Relaxed structures: MgZnO2

In MgZnO2, every O atom was replaced by Se or Te. Each began in the structure of MgZnO2, and the atoms and the lattice relaxed within its symmetry.

MgZnTe2 (Pmn21), relaxed in PBEsol (VASP):
{"group": "Pmn2_1", "cell": {"a": 4.393, "b": 7.736, "c": 7.204}, "sites": [["Mg", "2a", 0, 0.0865, 0.4994], ["Te", "2a", 0, 0.1011, 0.1147], ["Te", "2a", 0, 0.4274, 0.6288], ["Zn", "2a", 0, 0.4235, 0.9965]]}
